Relaxed structures: AuAlS2

In AuAlS2, a fraction x of the S atoms was replaced by Se. Every composition used one cell of 8 atoms with 4 of these sites, and the atoms and the lattice relaxed.

AuAlS2 (Pccm), relaxed in HSE06+D3 (VASP):
{"group": "Pccm", "cell": {"a": 4.693, "b": 6.439, "c": 6.023}, "sites": [["Al", "2g", 0, 0.5, 0.25], ["Au", "2a", 0, 0, 0], ["S", "4q", 0.2533, 0.3094, 0]]}

AuAlS2 (Pccm), relaxed in rVV10 (our DFT code):
{"group": "Pccm", "cell": {"a": 4.528, "b": 6.614, "c": 6.091}, "sites": [["Al", "2g", 0, 0.5, 0.25], ["Au", "2a", 0, 0, 0], ["S", "4q", 0.2622, 0.3091, 0]]}

AuAlS2 (Pccm), relaxed in LDA (VASP):
{"group": "Pccm", "cell": {"a": 4.379, "b": 6.404, "c": 5.93}, "sites": [["Al", "2g", 0, 0.5, 0.25], ["Au", "2a", 0, 0, 0], ["S", "4q", 0.2747, 0.3059, 0]]}

AuAlS2 (Pccm), relaxed in vdW-DF3-opt1 (Quantum ESPRESSO):
{"group": "Pccm", "cell": {"a": 4.465, "b": 6.49, "c": 6.0}, "sites": [["Al", "2g", 0, 0.5, 0.25], ["Au", "2a", 0, 0, 0], ["S", "4q", 0.2697, 0.3075, 0]]}

AuAlS2 (Pccm), relaxed in r2SCAN+rVV10+SOC (our DFT code):
{"group": "Pccm", "cell": {"a": 4.54, "b": 6.484, "c": 5.983}, "sites": [["Al", "2g", 0, 0.5, 0.25], ["Au", "2a", 0, 0, 0], ["S", "4q", 0.2615, 0.307, 0]]}

AuAlS2 (Pccm), relaxed in optB88-vdW (CP2K):
{"group": "Pccm", "cell": {"a": 4.598, "b": 6.558, "c": 6.043}, "sites": [["Al", "2g", 0, 0.5, 0.25], ["Au", "2a", 0, 0, 0], ["S", "4q", 0.2612, 0.3105, 0]]}

Au2Al2SeS3 (Pm), relaxed in rVV10 (our DFT code):
{"group": "Pm", "cell": {"a": 4.64, "b": 6.136, "c": 6.66, "beta": 91.91}, "sites": [["Al", "2c", 0.9986, 0.2522, 0.4964], ["Au", "1a", 0.9953, 0, 0.0088], ["Au", "1b", 0.9914, 0.5, 0.9959], ["S", "1a", 0.7351, 0, 0.31], ["S", "1b", 0.2478, 0.5, 0.3078], ["S", "1b", 0.7428, 0.5, 0.6806], ["Se", "1a", 0.2904, 0, 0.7042]]}

Au2Al2SeS3 (Pm), relaxed in r2SCAN+D3(BJ) (our DFT code):
{"group": "Pm", "cell": {"a": 4.656, "b": 6.028, "c": 6.531, "beta": 91.73}, "sites": [["Al", "2c", 0.9981, 0.252, 0.4966], ["Au", "1a", 0.9967, 0, 0.0087], ["Au", "1b", 0.9925, 0.5, 0.9962], ["S", "1a", 0.7374, 0, 0.3083], ["S", "1b", 0.2469, 0.5, 0.3068], ["S", "1b", 0.7444, 0.5, 0.6827], ["Se", "1a", 0.2859, 0, 0.7041]]}

Au2Al2SeS3 (Pm), relaxed in r2SCAN+rVV10+SOC (our DFT code):
{"group": "Pm", "cell": {"a": 4.664, "b": 6.022, "c": 6.519, "beta": 91.75}, "sites": [["Al", "2c", 0.9982, 0.252, 0.4965], ["Au", "1a", 0.9962, 0, 0.0086], ["Au", "1b", 0.9926, 0.5, 0.9963], ["S", "1a", 0.7366, 0, 0.3075], ["S", "1b", 0.2478, 0.5, 0.3062], ["S", "1b", 0.7439, 0.5, 0.6834], ["Se", "1a", 0.2865, 0, 0.705]]}

AuAlSeS (Pma2), relaxed in rVV10 (our DFT code):
{"group": "Pma2", "cell": {"a": 6.18, "b": 6.72, "c": 4.715}, "sites": [["Al", "2b", 0, 0.5, 0.0029], ["Au", "2c", 0.25, 0.9873, 0.0132], ["S", "2c", 0.25, 0.68, 0.2609], ["Se", "2c", 0.25, 0.295, 0.723]]}

AuAlSeS (Pma2), relaxed in r2SCAN+D3(BJ) (our DFT code):
{"group": "Pma2", "cell": {"a": 6.067, "b": 6.581, "c": 4.744}, "sites": [["Al", "2b", 0, 0.5, 0.0038], ["Au", "2c", 0.25, 0.9878, 0.0107], ["S", "2c", 0.25, 0.6824, 0.2584], ["Se", "2c", 0.25, 0.2955, 0.7271]]}

AuAlSeS (Pma2), relaxed in LDA (VASP):
{"group": "Pma2", "cell": {"a": 6.004, "b": 6.496, "c": 4.572}, "sites": [["Al", "2b", 0, 0.5, 0.0033], ["Au", "2c", 0.25, 0.9875, 0.0121], ["S", "2c", 0.25, 0.684, 0.2724], ["Se", "2c", 0.25, 0.293, 0.7122]]}

AuAlSeS (Pma2), relaxed in vdW-DF3-opt1 (Quantum ESPRESSO):
{"group": "Pma2", "cell": {"a": 6.08, "b": 6.582, "c": 4.66}, "sites": [["Al", "2b", 0, 0.5, 0.0033], ["Au", "2c", 0.25, 0.9876, 0.0116], ["S", "2c", 0.25, 0.6822, 0.2676], ["Se", "2c", 0.25, 0.2944, 0.7176]]}

AuAlSeS (Pma2), relaxed in r2SCAN+rVV10+SOC (our DFT code):
{"group": "Pma2", "cell": {"a": 6.061, "b": 6.569, "c": 4.751}, "sites": [["Al", "2b", 0, 0.5, 0.0036], ["Au", "2c", 0.25, 0.9879, 0.011], ["S", "2c", 0.25, 0.6831, 0.2591], ["Se", "2c", 0.25, 0.2946, 0.7262]]}

AuAlSeS (Pma2), relaxed in optB88-vdW (CP2K):
{"group": "Pma2", "cell": {"a": 6.136, "b": 6.659, "c": 4.828}, "sites": [["Al", "2b", 0, 0.5, 0.0023], ["Au", "2c", 0.25, 0.9874, 0.0134], ["S", "2c", 0.25, 0.6783, 0.2576], ["Se", "2c", 0.25, 0.2968, 0.7267]]}

Au2Al2Se3S (Pm), relaxed in rVV10 (our DFT code):
{"group": "Pm", "cell": {"a": 4.805, "b": 6.233, "c": 6.777, "beta": 91.85}, "sites": [["Al", "2c", 0.9985, 0.2523, 0.5035], ["Au", "1a", 0.9916, 0, 0.0035], ["Au", "1b", 0.9954, 0.5, 0.991], ["S", "1b", 0.7522, 0.5, 0.6817], ["Se", "1a", 0.2797, 0, 0.7048], ["Se", "1a", 0.7118, 0, 0.3066], ["Se", "1b", 0.2722, 0.5, 0.3054]]}

Au2Al2Se3S (Pm), relaxed in r2SCAN+D3(BJ) (our DFT code):
{"group": "Pm", "cell": {"a": 4.852, "b": 6.113, "c": 6.626, "beta": 91.68}, "sites": [["Al", "2c", 0.9981, 0.2521, 0.5033], ["Au", "1a", 0.993, 0, 0.0033], ["Au", "1b", 0.9966, 0.5, 0.9912], ["S", "1b", 0.7543, 0.5, 0.6836], ["Se", "1a", 0.2745, 0, 0.7045], ["Se", "1a", 0.7177, 0, 0.3056], ["Se", "1b", 0.2678, 0.5, 0.3051]]}

Au2Al2Se3S (Pm), relaxed in r2SCAN+rVV10+SOC (our DFT code):
{"group": "Pm", "cell": {"a": 4.857, "b": 6.106, "c": 6.614, "beta": 91.69}, "sites": [["Al", "2c", 0.9981, 0.2521, 0.5034], ["Au", "1a", 0.9931, 0, 0.0032], ["Au", "1b", 0.9962, 0.5, 0.9912], ["S", "1b", 0.7534, 0.5, 0.6843], ["Se", "1a", 0.2756, 0, 0.7054], ["Se", "1a", 0.717, 0, 0.3047], ["Se", "1b", 0.2685, 0.5, 0.3044]]}

AuAlSe2 (Pccm), relaxed in rVV10 (our DFT code):
{"group": "Pccm", "cell": {"a": 4.867, "b": 6.846, "c": 6.283}, "sites": [["Al", "2g", 0, 0.5, 0.25], ["Au", "2a", 0, 0, 0], ["Se", "4q", 0.2758, 0.3054, 0]]}

AuAlSe2 (Pccm), relaxed in r2SCAN+D3(BJ) (our DFT code):
{"group": "Pccm", "cell": {"a": 4.929, "b": 6.684, "c": 6.157}, "sites": [["Al", "2g", 0, 0.5, 0.25], ["Au", "2a", 0, 0, 0], ["Se", "4q", 0.2703, 0.3049, 0]]}

AuAlSe2 (Pccm), relaxed in vdW-DF3-opt1 (Quantum ESPRESSO):
{"group": "Pccm", "cell": {"a": 4.82, "b": 6.696, "c": 6.172}, "sites": [["Al", "2g", 0, 0.5, 0.25], ["Au", "2a", 0, 0, 0], ["Se", "4q", 0.2804, 0.3041, 0]]}

AuAlSe2 (Pccm), relaxed in r2SCAN+rVV10+SOC (our DFT code):
{"group": "Pccm", "cell": {"a": 4.932, "b": 6.671, "c": 6.149}, "sites": [["Al", "2g", 0, 0.5, 0.25], ["Au", "2a", 0, 0, 0], ["Se", "4q", 0.2713, 0.304, 0]]}
